Relaxed structures from a DFT study of P on Nb's site in LiNbO3 (R3c)

They can include metastable forms and reference structures, such as a clean host or a free molecule. Learned potentials proposed many of the starting structures, and made any amorphous part.

A periodic cell (Li16Nb15O48P, charge +4), relaxed in DD-RSH-CAM:
80
Lattice="-5.1376 -8.8986 0 -10.2753 0 0 -5.1376 -2.9662 -9.2559" pbc="T T T"
Li -7.838 -7.453 -9.155
Li -12.788 -7.187 -9.244
Li -10.287 -3.041 -9.133
Nb -13.022 -10.079 -8.596
Nb -15.472 -6.076 -8.575
Nb -17.902 -10.357 -8.528
Nb -10.285 -5.9 -8.498
O -7.332 -3.064 -8.548
O -14.494 -10.505 -7.594
O -17.422 -8.847 -7.606
O -14.391 -7.218 -7.619
O -9.245 -7.145 -7.578
O -11.895 -6.158 -7.613
O -6.724 -6.109 -7.57
O -14.87 -4.318 -7.633
O -9.714 -4.347 -7.635
O -11.844 -2.719 -7.579
O -12.171 -8.847 -7.54
O -9.363 -10.59 -7.387
Li -7.753 -4.403 -7.103
Li -12.802 -4.443 -6.957
Li -10.266 -8.719 -6.917
Li -15.449 -8.879 -6.803
O -5.444 -3.734 -6.643
Nb -12.831 -7.407 -6.17
Nb -10.231 -2.952 -6.164
Nb -7.697 -7.362 -6.148
P -4.632 -2.451 -6.12
O -13.714 -2.958 -5.357
O -10.735 -10.533 -5.307
O -15.953 -10.334 -5.272
O -13.834 -8.648 -5.274
O -8.725 -8.641 -5.26
O -16.359 -7.651 -5.292
O -11.218 -7.662 -5.275
O -13.448 -5.806 -5.331
O -8.246 -5.808 -5.274
O -11.26 -4.226 -5.303
O -8.539 -3.22 -5.346
Li -10.281 -5.938 -4.842
Li -17.841 -10.262 -4.623
Li -7.641 -1.506 -4.594
Li -15.361 -6.088 -4.486
Nb -12.875 -4.512 -3.931
Nb -15.397 -8.894 -3.839
Nb -10.231 -8.841 -3.812
Nb -7.884 -4.403 -3.78
O -6.68 -5.635 -3.084
O -4.196 -4.619 -3.058
O -11.868 -9.127 -3.009
O -6.748 -9.133 -2.976
O -14.827 -7.33 -2.988
O -11.892 -5.754 -2.955
O -12.205 -2.939 -3.037
O -7.131 -2.907 -2.997
O -9.244 -1.259 -2.951
O -9.64 -7.327 -2.928
O -9.44 -4.593 -2.891
O -4.108 -1.215 -2.884
Li -7.578 -7.371 -2.455
Li -12.961 -7.462 -2.334
Li -10.253 -2.85 -2.323
Li -5.217 -2.933 -2.301
Nb -2.507 -1.71 -1.689
Nb -10.405 -5.944 -1.606
Nb -5.163 -5.881 -1.546
Nb -7.711 -1.431 -1.526
O -11.185 -1.821 -0.773
O -6.242 -7.113 -0.723
O -8.721 -6.067 -0.681
O -5.754 -4.346 -0.685
O -3.559 -2.801 -0.672
O -6.087 -1.682 -0.666
O -13.476 -8.818 -0.64
O -11.3 -7.242 -0.626
O -13.856 -6.168 -0.611
O -10.968 -4.463 -0.604
O -8.719 -2.704 -0.592
O -8.186 -8.95 -0.449
Li -0.151 -0.044 -0.117

A periodic cell (Li16Nb15O48P, charge +3, net moment 1 μB), relaxed in DD-RSH-CAM:
80
Lattice="-5.1376 -8.8986 0 -10.2753 0 0 -5.1376 -2.9662 -9.2559" pbc="T T T"
Li -12.77 -7.342 -9.243
Li -10.162 -3.063 -9.233
Nb -17.795 -10.358 -8.607
Nb -12.87 -10.293 -8.563
Nb -15.465 -6.165 -8.644
Nb -10.263 -5.936 -8.539
O -14.497 -4.535 -8.122
O -17.33 -8.846 -7.653
O -14.404 -7.296 -7.651
O -11.894 -6.216 -7.665
O -14.408 -10.653 -7.631
O -9.327 -10.612 -7.589
O -12.223 -8.882 -7.61
O -9.221 -7.199 -7.645
O -6.707 -6.114 -7.615
O -9.7 -4.417 -7.624
O -11.872 -2.76 -7.588
O -6.63 -2.772 -7.414
Li -12.836 -4.489 -7.086
Li -7.797 -4.541 -6.981
Li -15.375 -8.916 -6.854
Li -10.257 -8.812 -6.938
O -4.264 -2.678 -6.543
Nb -12.845 -7.373 -6.206
Nb -7.691 -7.426 -6.205
Nb -10.292 -2.972 -6.178
P -5.809 -2.724 -6.122
O -11.17 -10.349 -5.356
O -8.764 -8.693 -5.355
O -13.457 -5.78 -5.373
O -16.002 -10.333 -5.334
O -13.865 -8.635 -5.311
O -16.368 -7.645 -5.31
O -11.233 -7.622 -5.317
O -8.236 -5.854 -5.348
O -11.355 -4.24 -5.303
O -6.013 -3.991 -5.338
O -8.68 -3.222 -5.287
Li -10.19 -5.941 -4.828
Li -5.108 -5.85 -4.645
Li -12.976 -10.312 -4.537
Li -7.619 -10.212 -4.53
Nb -15.401 -8.869 -3.882
Nb -10.277 -8.891 -3.89
Nb -7.726 -4.437 -3.863
Nb -12.756 -4.621 -3.806
O -12.293 -2.969 -3.117
O -4.14 -1.316 -3.095
O -6.767 -9.153 -3.035
O -11.878 -9.136 -3.013
O -14.794 -7.376 -2.978
O -9.617 -7.409 -2.97
O -6.671 -5.716 -3.037
O -9.339 -4.714 -2.991
O -4.159 -4.715 -3.033
O -7.105 -2.936 -2.992
O -9.247 -1.265 -3.021
O -11.834 -5.888 -2.911
Li -7.616 -7.473 -2.386
Li -5.117 -3.009 -2.356
Li -10.286 -2.887 -2.397
Li -12.906 -7.544 -2.34
Nb -10.188 -5.999 -1.625
Nb -5.136 -5.958 -1.555
Nb -7.675 -1.49 -1.575
Nb -2.573 -1.507 -1.595
O -11.241 -1.824 -0.787
O -13.378 -8.821 -0.744
O -6.133 -7.256 -0.662
O -8.599 -6.161 -0.655
O -10.91 -4.499 -0.731
O -5.738 -4.436 -0.701
O -8.715 -2.805 -0.735
O -3.603 -2.792 -0.72
O -6.077 -1.719 -0.679
O -8.254 -8.901 -0.649
O -11.17 -7.269 -0.626
O -13.808 -6.199 -0.616
Li -2.678 -4.474 -0.006
Li -10.17 -0.087 -0.039

A periodic cell (Li16Nb15O48P, charge +2), relaxed in DD-RSH-CAM:
80
Lattice="-5.1376 -8.8986 0 -10.2753 0 0 -5.1376 -2.9662 -9.2559" pbc="T T T"
Li -12.801 -7.359 -9.253
Li -7.742 -7.388 -9.229
Li -15.295 -3.069 -9.159
Nb -17.781 -10.373 -8.611
Nb -12.866 -10.286 -8.571
Nb -15.393 -6 -8.577
Nb -10.277 -5.939 -8.544
O -14.711 -4.539 -7.936
O -9.251 -7.21 -7.653
O -11.903 -6.192 -7.671
O -6.774 -6.197 -7.655
O -14.399 -10.657 -7.636
O -9.324 -10.575 -7.583
O -17.314 -8.887 -7.637
O -12.213 -8.879 -7.616
O -14.368 -7.287 -7.648
O -9.689 -4.418 -7.635
O -11.882 -2.785 -7.577
O -6.602 -2.76 -7.414
Li -12.981 -4.448 -7.116
Li -7.762 -4.572 -7.017
Li -15.358 -8.897 -6.884
Li -10.24 -8.794 -6.933
O -4.231 -2.557 -6.466
Nb -12.863 -7.364 -6.226
Nb -7.664 -7.405 -6.241
Nb -10.291 -2.986 -6.181
P -5.792 -2.705 -6.116
O -8.771 -8.669 -5.379
O -13.458 -5.77 -5.368
O -8.219 -5.844 -5.358
O -16 -10.341 -5.343
O -11.212 -10.343 -5.346
O -13.866 -8.632 -5.316
O -16.361 -7.642 -5.31
O -11.24 -7.616 -5.328
O -11.324 -4.253 -5.279
O -5.989 -3.977 -5.335
O -8.676 -3.222 -5.291
Li -10.17 -5.968 -4.8
Li -5.104 -5.829 -4.663
Li -7.655 -10.192 -4.573
Li -12.978 -10.312 -4.534
Nb -15.402 -8.874 -3.891
Nb -10.281 -8.872 -3.901
Nb -7.72 -4.441 -3.875
Nb -12.747 -4.634 -3.805
O -12.291 -2.978 -3.124
O -4.128 -1.313 -3.113
O -11.876 -9.129 -3.003
O -6.768 -9.148 -3.046
O -14.787 -7.387 -2.978
O -9.614 -7.412 -2.997
O -6.661 -5.718 -3.044
O -9.33 -4.731 -3.004
O -4.151 -4.72 -3.027
O -7.089 -2.94 -3.017
O -9.243 -1.272 -3.037
O -11.834 -5.909 -2.916
Li -7.638 -7.465 -2.403
Li -5.114 -2.995 -2.361
Li -12.899 -7.57 -2.326
Li -10.269 -2.915 -2.347
Nb -10.211 -5.954 -1.596
Nb -5.123 -5.966 -1.553
Nb -7.693 -1.523 -1.579
Nb -2.572 -1.514 -1.614
O -10.921 -4.521 -0.755
O -8.707 -2.868 -0.812
O -11.236 -1.837 -0.805
O -13.403 -8.878 -0.7
O -8.242 -8.911 -0.654
O -6.122 -7.258 -0.659
O -8.589 -6.172 -0.654
O -5.739 -4.449 -0.701
O -3.605 -2.786 -0.736
O -6.075 -1.737 -0.696
O -11.172 -7.301 -0.629
O -13.792 -6.214 -0.622
Li -5.019 -0.107 -0.001

A periodic cell (Li16Nb15O48P, charge +1, net moment 1 μB), relaxed in DD-RSH-CAM:
80
Lattice="-5.1376 -8.8986 0 -10.2753 0 0 -5.1376 -2.9662 -9.2559" pbc="T T T"
Li -12.797 -7.379 -9.242
Li -7.747 -7.354 -9.245
Li -15.192 -2.959 -9.012
Nb -17.733 -10.313 -8.654
Nb -15.394 -5.989 -8.581
Nb -12.77 -10.356 -8.511
Nb -10.281 -5.933 -8.549
O -9.341 -10.268 -8.004
O -14.716 -4.516 -7.963
O -17.251 -8.842 -7.669
O -14.361 -7.281 -7.662
O -9.223 -7.204 -7.689
O -11.882 -6.249 -7.684
O -14.349 -10.695 -7.635
O -12.207 -8.893 -7.614
O -6.762 -6.17 -7.646
O -9.705 -4.416 -7.632
O -11.879 -2.738 -7.618
O -6.427 -2.725 -7.356
Li -10.207 -8.803 -6.959
Li -15.338 -8.874 -6.873
Li -7.679 -4.545 -6.911
Li -13.239 -4.15 -6.891
Nb -7.683 -7.406 -6.25
Nb -12.87 -7.356 -6.232
Nb -10.311 -2.989 -6.198
O -4.134 -2.898 -5.957
P -5.634 -2.801 -5.98
O -16.016 -10.328 -5.374
O -8.78 -8.7 -5.419
O -8.278 -5.882 -5.356
O -13.49 -5.807 -5.367
O -13.878 -8.651 -5.347
O -16.376 -7.642 -5.318
O -11.252 -7.636 -5.328
O -11.412 -4.217 -5.326
O -6.217 -4.078 -5.336
O -8.744 -3.233 -5.267
O -11.168 -10.423 -5.248
Li -7.785 -10.296 -4.684
Li -10.185 -6.004 -4.71
Li -12.964 -10.323 -4.558
Li -5.114 -5.831 -4.638
Nb -15.421 -8.891 -3.911
Nb -10.296 -8.897 -3.912
Nb -7.701 -4.444 -3.884
Nb -12.787 -4.6 -3.839
O -6.777 -9.157 -3.052
O -4.209 -4.707 -3.077
O -12.302 -2.972 -3.12
O -9.248 -1.279 -3.052
O -4.133 -1.297 -3.083
O -11.892 -9.133 -3.009
O -14.803 -7.392 -3.017
O -9.623 -7.418 -3.028
O -11.839 -5.848 -2.967
O -6.688 -5.747 -3.039
O -9.352 -4.743 -3.02
O -7.099 -2.961 -3.005
Li -7.63 -7.49 -2.354
Li -12.886 -7.534 -2.322
Li -5.107 -2.987 -2.323
Li -10.249 -2.934 -2.322
Nb -5.116 -5.953 -1.591
Nb -10.158 -5.933 -1.611
Nb -7.708 -1.507 -1.575
Nb -2.557 -1.524 -1.624
O -13.737 -6.154 -0.753
O -10.894 -4.518 -0.754
O -8.706 -2.871 -0.819
O -3.612 -2.789 -0.755
O -11.232 -1.876 -0.827
O -13.402 -8.87 -0.723
O -11.185 -7.3 -0.731
O -6.129 -7.244 -0.692
O -5.739 -4.449 -0.724
O -6.074 -1.736 -0.705
O -8.207 -8.927 -0.634
O -8.599 -6.218 -0.629
Li -4.994 -0.1 -0.01

A periodic cell (Li16Nb15O48P, charge -1, net moment 1 μB), relaxed in DD-RSH-CAM:
80
Lattice="-5.1376 -8.8986 0 -10.2753 0 0 -5.1376 -2.9662 -9.2559" pbc="T T T"
Li -5.138 -2.976 -8.829
Nb -18.001 -10.356 -8.56
Nb -12.859 -10.418 -8.559
Nb -15.371 -5.937 -8.561
Nb -10.272 -5.936 -8.556
O -9.313 -10.434 -7.818
O -14.645 -4.525 -7.818
O -6.862 -2.859 -7.819
O -14.526 -10.605 -7.682
O -17.325 -8.822 -7.68
O -14.384 -7.289 -7.679
O -9.246 -7.206 -7.674
O -11.885 -6.199 -7.679
O -9.686 -4.415 -7.675
O -12.22 -8.894 -7.644
O -6.739 -6.151 -7.646
O -11.857 -2.772 -7.646
Li -10.286 -8.981 -6.988
Li -15.412 -8.906 -7.006
Li -12.895 -4.411 -6.996
Li -7.636 -4.432 -6.996
Nb -12.856 -7.45 -6.271
Nb -7.672 -7.416 -6.272
Nb -10.296 -2.945 -6.272
P -5.135 -2.973 -5.711
O -16.03 -10.345 -5.354
O -13.855 -8.722 -5.354
O -8.72 -8.694 -5.376
O -11.225 -7.728 -5.369
O -13.438 -5.909 -5.377
O -8.247 -5.863 -5.376
O -11.352 -4.222 -5.377
O -8.667 -3.213 -5.372
O -16.352 -7.65 -5.349
O -10.878 -10.538 -5.246
O -5.986 -4.162 -5.24
O -13.953 -3.114 -5.241
Li -10.274 -5.941 -4.671
Li -7.719 -10.361 -4.63
Li -15.381 -5.933 -4.629
Li -7.716 -1.515 -4.632
Nb -15.41 -8.902 -3.928
Nb -10.247 -8.875 -3.92
Nb -12.827 -4.487 -3.919
Nb -7.741 -4.449 -3.92
O -11.873 -9.14 -3.056
O -6.757 -9.146 -3.059
O -14.803 -7.383 -3.056
O -9.638 -7.369 -3.073
O -11.829 -5.772 -3.072
O -6.704 -5.725 -3.055
O -9.35 -4.673 -3.072
O -4.182 -4.704 -3.056
O -12.24 -2.955 -3.054
O -7.108 -2.933 -3.053
O -9.259 -1.291 -3.054
O -4.116 -1.284 -3.051
Li -12.838 -7.436 -2.309
Li -7.691 -7.412 -2.309
Li -10.284 -2.967 -2.309
Li -5.134 -2.974 -2.303
Nb -10.273 -5.939 -1.605
Nb -5.13 -5.944 -1.613
Nb -7.714 -1.492 -1.613
Nb -2.565 -1.475 -1.611
O -8.364 -8.846 -0.803
O -11.256 -7.247 -0.77
O -13.748 -6.14 -0.799
O -8.651 -6.136 -0.765
O -10.915 -4.433 -0.769
O -8.711 -2.829 -0.803
O -13.413 -8.867 -0.745
O -6.168 -7.195 -0.748
O -5.733 -4.416 -0.74
O -3.587 -2.77 -0.74
O -11.242 -1.752 -0.74
O -6.088 -1.733 -0.734
Li -10.305 -8.899 -0.032
Li -7.687 -4.481 -0.032
Li -12.823 -4.429 -0.035

A periodic cell (Li16Nb15O48P), relaxed in HSE06:
80
Lattice="-5.1376 -8.8986 0 -10.2753 0 0 -5.1376 -2.9662 -9.2559" pbc="T T T"
Li -12.8 -7.384 -9.252
Li -10.24 -3.01 -9.223
Li -15.197 -2.922 -8.926
Nb -17.931 -10.294 -8.586
Nb -15.389 -5.971 -8.571
Nb -10.272 -5.932 -8.558
Nb -12.745 -10.356 -8.525
O -9.266 -10.321 -7.879
O -14.66 -4.51 -7.926
O -17.244 -8.787 -7.681
O -14.369 -7.308 -7.678
O -9.232 -7.23 -7.695
O -11.889 -6.242 -7.695
O -11.821 -2.743 -7.656
O -14.323 -10.675 -7.621
O -12.157 -8.899 -7.609
O -6.762 -6.115 -7.636
O -9.668 -4.426 -7.64
O -6.348 -2.749 -7.354
Li -10.183 -8.872 -7.002
Li -15.368 -8.876 -6.915
Li -13.168 -4.104 -6.884
Li -7.683 -4.531 -6.85
Nb -7.683 -7.42 -6.261
Nb -12.869 -7.373 -6.24
Nb -10.338 -2.968 -6.237
P -5.569 -2.845 -5.949
O -4.066 -3.006 -5.754
O -16.058 -10.318 -5.379
O -13.863 -8.693 -5.362
O -8.767 -8.724 -5.411
O -8.306 -5.887 -5.36
O -13.523 -5.842 -5.371
O -11.446 -4.221 -5.368
O -11.129 -10.432 -5.251
O -16.358 -7.617 -5.325
O -11.237 -7.62 -5.322
O -6.214 -4.131 -5.343
O -8.75 -3.221 -5.286
Li -7.9 -10.415 -4.771
Li -10.201 -5.983 -4.656
Li -12.96 -10.357 -4.571
Li -5.149 -5.851 -4.635
Nb -15.431 -8.897 -3.921
Nb -10.295 -8.882 -3.916
Nb -12.816 -4.578 -3.876
Nb -7.738 -4.452 -3.884
O -4.246 -4.675 -3.105
O -12.296 -2.954 -3.142
O -9.263 -1.3 -3.059
O -4.142 -1.305 -3.076
O -11.901 -9.11 -3.015
O -6.782 -9.12 -3.033
O -14.781 -7.385 -3.042
O -9.594 -7.396 -3.039
O -11.839 -5.829 -3.01
O -6.711 -5.767 -3.036
O -9.381 -4.713 -3.037
O -7.095 -2.949 -3.019
Li -12.855 -7.486 -2.283
Li -7.627 -7.455 -2.335
Li -10.261 -2.977 -2.309
Li -5.132 -2.977 -2.33
Nb -10.2 -5.977 -1.57
Nb -5.097 -5.947 -1.611
Nb -7.719 -1.494 -1.584
Nb -2.561 -1.511 -1.633
O -13.682 -6.09 -0.851
O -11.179 -7.307 -0.761
O -8.7 -2.879 -0.822
O -3.603 -2.808 -0.765
O -11.22 -1.853 -0.822
O -13.438 -8.852 -0.735
O -6.082 -7.271 -0.686
O -10.908 -4.496 -0.748
O -5.754 -4.444 -0.74
O -6.074 -1.715 -0.712
O -8.225 -8.92 -0.629
O -8.56 -6.205 -0.629
Li -2.569 -4.4 -0.009

A periodic cell (Li16Nb15O48P, charge -2), relaxed in HSE06:
80
Lattice="-5.1376 -8.8986 0 -10.2753 0 0 -5.1376 -2.9662 -9.2559" pbc="T T T"
Nb -12.894 -10.407 -8.585
Nb -17.975 -10.331 -8.587
Nb -15.364 -5.976 -8.586
Nb -10.271 -5.936 -8.57
Li -5.137 -2.978 -8.263
O -9.296 -10.308 -7.841
O -14.541 -4.606 -7.843
O -6.981 -2.909 -7.848
O -14.571 -10.575 -7.706
O -12.2 -8.905 -7.652
O -17.275 -8.799 -7.706
O -14.389 -7.346 -7.704
O -9.247 -7.22 -7.683
O -11.897 -6.194 -7.688
O -6.741 -6.127 -7.653
O -9.673 -4.409 -7.684
O -11.875 -2.785 -7.653
Li -10.308 -8.956 -6.956
Li -15.411 -8.907 -7.009
Li -7.662 -4.466 -6.977
Li -12.855 -4.413 -6.97
Nb -12.86 -7.452 -6.275
Nb -7.669 -7.419 -6.278
Nb -10.295 -2.939 -6.276
P -5.133 -2.973 -5.84
O -16.06 -10.339 -5.355
O -13.848 -8.75 -5.354
O -8.694 -8.716 -5.38
O -11.217 -7.706 -5.388
O -13.471 -5.918 -5.384
O -8.269 -5.865 -5.396
O -11.337 -4.243 -5.396
O -8.658 -3.181 -5.378
O -16.333 -7.629 -5.349
O -10.872 -10.506 -5.191
O -6.005 -4.168 -5.168
O -13.931 -3.127 -5.177
Li -10.274 -5.942 -4.615
Li -5.112 -5.894 -4.621
Li -7.676 -1.524 -4.627
Li -2.609 -1.486 -4.625
Nb -15.409 -8.902 -3.935
Nb -10.268 -8.931 -3.937
Nb -12.862 -4.44 -3.938
Nb -7.684 -4.437 -3.942
O -6.768 -9.129 -3.057
O -14.782 -7.383 -3.054
O -9.634 -7.368 -3.114
O -11.832 -5.774 -3.109
O -9.348 -4.668 -3.108
O -9.271 -1.31 -3.052
O -11.899 -9.116 -3.046
O -6.709 -5.758 -3.046
O -4.192 -4.702 -3.039
O -12.209 -2.941 -3.044
O -7.099 -2.921 -3.036
O -4.116 -1.298 -3.033
Li -12.819 -7.407 -2.316
Li -7.728 -7.406 -2.317
Li -10.267 -3 -2.317
Li -5.133 -2.975 -2.318
Nb -10.275 -5.938 -1.664
Nb -5.132 -5.961 -1.606
Nb -7.729 -1.483 -1.608
Nb -2.547 -1.468 -1.602
O -8.407 -8.829 -0.838
O -11.247 -7.26 -0.8
O -6.183 -7.202 -0.751
O -13.717 -6.113 -0.831
O -8.645 -6.123 -0.796
O -10.93 -4.433 -0.802
O -8.705 -2.871 -0.834
O -13.412 -8.851 -0.748
O -5.751 -4.415 -0.741
O -3.578 -2.785 -0.739
O -11.229 -1.759 -0.739
O -6.081 -1.718 -0.732
Li -10.314 -8.905 -0.042
Li -7.678 -4.486 -0.041
Li -12.826 -4.42 -0.044

A periodic cell (Li16Nb15O48P), relaxed in DD-RSH-CAM:
80
Lattice="-5.1376 -8.8986 0 -10.2753 0 0 -5.1376 -2.9662 -9.2559" pbc="T T T"
Li -10.244 -3.016 -9.227
Li -15.172 -2.915 -8.911
Nb -17.923 -10.282 -8.591
Nb -15.387 -5.98 -8.577
Nb -10.272 -5.937 -8.558
Nb -12.755 -10.345 -8.534
O -14.674 -4.517 -7.951
O -9.251 -10.302 -7.91
O -17.254 -8.783 -7.681
O -14.358 -7.291 -7.672
O -9.218 -7.21 -7.693
O -11.871 -6.272 -7.694
O -14.309 -10.696 -7.623
O -12.174 -8.904 -7.61
O -6.743 -6.135 -7.628
O -9.701 -4.431 -7.639
O -11.818 -2.714 -7.645
O -6.348 -2.725 -7.335
Li -10.176 -8.87 -7.016
Li -15.367 -8.865 -6.916
Li -13.208 -4.084 -6.889
Li -7.686 -4.55 -6.845
Nb -7.679 -7.423 -6.262
Nb -12.867 -7.372 -6.239
Nb -10.347 -2.97 -6.236
P -5.606 -2.821 -5.944
O -4.119 -2.983 -5.792
O -16.027 -10.319 -5.379
O -13.87 -8.671 -5.359
O -8.778 -8.71 -5.418
O -8.28 -5.892 -5.358
O -13.497 -5.845 -5.364
O -11.468 -4.195 -5.362
O -16.374 -7.64 -5.315
O -11.249 -7.634 -5.319
O -6.25 -4.09 -5.333
O -8.78 -3.249 -5.277
O -11.151 -10.428 -5.233
Li -7.912 -10.406 -4.785
Li -10.192 -5.99 -4.665
Li -12.973 -10.354 -4.565
Li -5.146 -5.844 -4.643
Nb -15.431 -8.896 -3.918
Nb -10.299 -8.884 -3.917
Nb -12.802 -4.591 -3.866
Nb -7.736 -4.449 -3.883
O -4.227 -4.696 -3.107
O -12.317 -2.967 -3.133
O -9.251 -1.28 -3.06
O -4.138 -1.288 -3.081
O -11.886 -9.118 -3.003
O -6.763 -9.139 -3.025
O -14.803 -7.394 -3.032
O -9.612 -7.404 -3.037
O -11.82 -5.822 -3.001
O -6.698 -5.744 -3.037
O -9.363 -4.734 -3.029
O -7.118 -2.947 -3.016
Li -12.854 -7.493 -2.28
Li -7.615 -7.459 -2.348
Li -10.25 -2.98 -2.308
Li -5.13 -2.98 -2.336
Nb -10.19 -5.987 -1.575
Nb -5.093 -5.947 -1.613
Nb -7.714 -1.497 -1.582
Nb -2.562 -1.515 -1.633
O -13.679 -6.101 -0.865
O -11.178 -7.292 -0.759
O -8.702 -2.865 -0.822
O -3.611 -2.789 -0.762
O -11.239 -1.899 -0.828
O -13.41 -8.858 -0.727
O -6.084 -7.243 -0.681
O -10.874 -4.512 -0.746
O -5.729 -4.448 -0.737
O -6.084 -1.74 -0.712
O -8.196 -8.93 -0.631
O -8.564 -6.223 -0.631
Li -7.658 -4.418 -0.003
Li -2.562 -4.399 -0.015

A periodic cell (Li16Nb15O48P, charge -2), relaxed in DD-RSH-CAM:
80
Lattice="-5.1376 -8.8986 0 -10.2753 0 0 -5.1376 -2.9662 -9.2559" pbc="T T T"
Nb -12.896 -10.411 -8.586
Nb -17.977 -10.327 -8.59
Nb -15.358 -5.974 -8.588
Nb -10.271 -5.936 -8.583
Li -5.137 -2.977 -8.223
O -9.289 -10.311 -7.852
O -14.544 -4.61 -7.853
O -6.984 -2.901 -7.852
O -14.566 -10.584 -7.707
O -17.288 -8.797 -7.709
O -14.381 -7.335 -7.706
O -9.219 -7.185 -7.696
O -11.88 -6.232 -7.7
O -9.714 -4.402 -7.697
O -12.219 -8.923 -7.645
O -6.714 -6.135 -7.646
O -11.881 -2.759 -7.649
Li -10.307 -8.98 -6.978
Li -15.412 -8.905 -7.025
Li -7.648 -4.456 -7.002
Li -12.874 -4.403 -6.995
Nb -12.858 -7.453 -6.279
Nb -7.67 -7.418 -6.283
Nb -10.296 -2.939 -6.281
P -5.133 -2.974 -5.787
O -16.036 -10.339 -5.357
O -13.859 -8.728 -5.356
O -8.709 -8.691 -5.391
O -16.346 -7.65 -5.352
O -11.232 -7.736 -5.387
O -13.442 -5.919 -5.393
O -8.235 -5.864 -5.396
O -11.357 -4.212 -5.396
O -8.675 -3.205 -5.386
O -10.866 -10.521 -5.145
O -5.999 -4.156 -5.123
O -13.947 -3.127 -5.129
Li -7.75 -10.376 -4.62
Li -15.379 -5.897 -4.615
Li -10.275 -5.944 -4.599
Li -7.683 -1.532 -4.621
Nb -15.409 -8.902 -3.946
Nb -10.271 -8.923 -3.933
Nb -12.854 -4.441 -3.934
Nb -7.688 -4.445 -3.938
O -6.752 -9.155 -3.061
O -14.814 -7.384 -3.059
O -9.655 -7.365 -3.109
O -11.817 -5.759 -3.106
O -9.342 -4.692 -3.104
O -9.256 -1.282 -3.058
O -11.884 -9.125 -3.035
O -6.711 -5.742 -3.033
O -4.174 -4.731 -3.043
O -12.221 -2.952 -3.03
O -7.134 -2.924 -3.041
O -4.1 -1.267 -3.038
Li -12.821 -7.399 -2.314
Li -7.733 -7.411 -2.313
Li -10.258 -3.004 -2.314
Li -5.134 -2.974 -2.333
Nb -10.275 -5.938 -1.66
Nb -5.132 -5.966 -1.611
Nb -7.733 -1.48 -1.614
Nb -2.543 -1.465 -1.608
O -8.381 -8.825 -0.843
O -11.254 -7.242 -0.797
O -13.724 -6.136 -0.838
O -8.656 -6.138 -0.793
O -10.911 -4.434 -0.799
O -8.722 -2.851 -0.842
O -13.382 -8.856 -0.745
O -6.192 -7.173 -0.744
O -5.724 -4.417 -0.748
O -3.59 -2.76 -0.747
O -11.25 -1.781 -0.733
O -6.096 -1.741 -0.74
Li -10.317 -8.909 -0.056
Li -7.673 -4.486 -0.054
Li -12.826 -4.414 -0.057

A periodic cell (Li16Nb15O48P, charge +4), relaxed in r2SCAN:
80
Lattice="-5.1376 -8.8986 0 -10.2753 0 0 -5.1376 -2.9662 -9.2559" pbc="T T T"
Li -12.795 -7.211 -9.214
Li -7.828 -7.457 -9.124
Li -10.269 -3.035 -9.109
Nb -12.988 -10.063 -8.588
Nb -15.472 -6.072 -8.577
Nb -17.918 -10.371 -8.531
Nb -10.285 -5.904 -8.508
O -7.344 -3.111 -8.507
O -14.539 -10.466 -7.606
O -17.353 -8.832 -7.608
O -14.4 -7.31 -7.633
O -9.256 -7.217 -7.585
O -11.954 -6.11 -7.625
O -6.778 -6.058 -7.572
O -14.86 -4.321 -7.616
O -9.652 -4.336 -7.633
O -11.861 -2.798 -7.581
O -12.078 -8.824 -7.547
O -9.422 -10.572 -7.397
Li -7.754 -4.405 -7.05
Li -10.247 -8.74 -6.882
Li -12.836 -4.442 -6.941
Li -15.448 -8.879 -6.786
O -5.487 -3.751 -6.601
Nb -12.839 -7.401 -6.179
Nb -7.693 -7.371 -6.157
Nb -10.227 -2.944 -6.172
P -4.665 -2.439 -6.108
O -13.545 -5.78 -5.366
O -8.472 -3.166 -5.371
O -13.716 -2.923 -5.361
O -10.798 -10.53 -5.307
O -16.031 -10.303 -5.29
O -13.81 -8.732 -5.288
O -8.707 -8.729 -5.275
O -16.296 -7.593 -5.303
O -11.166 -7.617 -5.283
O -8.305 -5.787 -5.286
O -11.263 -4.284 -5.315
Li -10.275 -5.929 -4.805
Li -17.859 -10.272 -4.589
Li -7.624 -1.506 -4.577
Li -15.372 -6.048 -4.479
Nb -12.887 -4.502 -3.945
Nb -15.394 -8.89 -3.848
Nb -10.229 -8.838 -3.825
Nb -7.872 -4.387 -3.794
O -6.686 -5.701 -3.1
O -4.26 -4.558 -3.062
O -12.13 -2.922 -3.069
O -11.927 -9.074 -3.021
O -6.798 -9.083 -2.974
O -14.756 -7.297 -3.008
O -11.917 -5.82 -2.975
O -7.046 -2.882 -3.009
O -9.251 -1.333 -2.978
O -9.558 -7.309 -2.939
O -9.484 -4.543 -2.909
O -4.133 -1.285 -2.887
Li -7.581 -7.367 -2.407
Li -12.952 -7.458 -2.298
Li -10.25 -2.855 -2.29
Li -5.205 -2.929 -2.269
Nb -2.495 -1.7 -1.687
Nb -10.403 -5.948 -1.612
Nb -5.16 -5.879 -1.562
Nb -7.701 -1.427 -1.544
O -11.117 -1.764 -0.778
O -6.211 -7.193 -0.72
O -8.661 -6.004 -0.703
O -5.828 -4.328 -0.701
O -3.538 -2.874 -0.671
O -6.023 -1.627 -0.684
O -13.558 -8.802 -0.648
O -11.269 -7.324 -0.632
O -13.796 -6.124 -0.623
O -11.048 -4.45 -0.622
O -8.699 -2.76 -0.59
O -8.234 -8.963 -0.446
Li -0.145 -0.039 -0.068
